Computed properties of Ga3AlSe2S2 (P3m1)

The starting structure is that of Ga2SeS (P-3m1), with 1/4 of the Ga replaced by Al in one ordered arrangement.

We optimised the atoms and lattice with plane-wave HSE06+D3 in VASP, keeping the symmetry. We then ran r2SCAN (GPAW) on the result. For comparison we relaxed it with r2SCAN+D3(BJ) (VASP) and the machine-learned potential SevenNet-l3i5+D3(BJ).

Computing times, on virtual CPUs of a shared Intel Xeon server
Method | k-points | One run
HSE06+D3 (VASP) | 4×4×1 | not given
r2SCAN+D3(BJ) (VASP) | 8×8×2 | not given
r2SCAN (GPAW) | 8×8×2 | 78 s on 2 CPUs
mTASK (VASP) | 8×8×2 | not given
HSEsol (VASP) | 4×4×1 | not given
SevenNet-l3i5+D3(BJ) | n/a | under 1 s on 1 CPU
One run is the wall time to compute the 8-atom cell from scratch, at fixed geometry with those k-points, plus any analysis of its bands, orbitals and charges, which differs between methods. Semilocal runs correct the energies, forces and stresses of HSE06+D3 (VASP) and HSEsol (VASP) for a coarse k-mesh, and a single run's time leaves them out.

The formation energy's elemental references include the S8 molecule. HSE06+D3 (VASP): In tests on layered crystals, this functional mostly had a layer's own lattice within 1%, but put the layers 2 to 3% too far apart. The HSE06+D3 k-mesh is coarse, which can put its gap about 0.05 eV off.

Property | HSE06+D3 | r2SCAN+D3(BJ) | SevenNet-l3i5+D3(BJ) | r2SCAN
Band gap (eV) | 2.17 | 1.60 | n/a | 1.76
Formation energy (eV/atom) | n/a | −0.804 | −0.684 | n/a
Volume per atom (Å³) | 23.59 | 22.95 | 23.15 | n/a
Bulk modulus (GPa) | n/a | n/a | 33 | n/a
Harmonic-mean electron mass (m_e) | 0.524 | 0.509 | n/a | 0.532
Harmonic-mean hole mass (m_e) | 0.53 | 0.46 | n/a | 0.54

In HSE06+D3 the valence edge is mainly Se p and S p.

At 0 K, rev-vdW-DF2 in the program VASP finds no imaginary vibration at the zone centre.

The crystal is trigonal (P3m1). Its primitive cell in POSCAR format:
Ga3AlSe2S2
1.0
3.1747 1.8329 0
-3.1747 1.8329 0
0 0 16.2161
Al S Ga Se
1 2 3 2
Direct
0.3333 0.6667 0.165
0.3333 0.6667 0.8963
0.6667 0.3333 0.1047
0.3333 0.6667 0.3189
0.6667 0.3333 0.6814
0.6667 0.3333 0.8326
0.6667 0.3333 0.3933
0.3333 0.6667 0.6079